Relaxed structures: In2AsSb

The crystal structure of In2AsSb was changed from P4/nmm to R3m or Pmmn. The composition was held, and the atoms and the lattice relaxed within each structure's symmetry.

In2AsSb (P4/nmm), started as P4/nmm, relaxed in r2SCAN (VASP):
{"group": "P4/nmm", "origin": 2, "cell": {"a": 5.743, "c": 6.527}, "sites": [["As", "2c", 0.25, 0.25, 0.5498], ["In", "2a", 0.25, 0.75, 0], ["In", "2b", 0.25, 0.75, 0.5], ["Sb", "2c", 0.25, 0.25, 0.144]]}

In2AsSb (R3m), relaxed in r2SCAN (VASP):
{"group": "R3m", "cell": {"a": 4.481, "c": 21.977}, "sites": [["As", "3a", 0, 0, 0.1253], ["In", "3a", 0, 0, 0.0049], ["In", "3a", 0, 0, 0.4954], ["Sb", "3a", 0, 0, 0.6245]]}
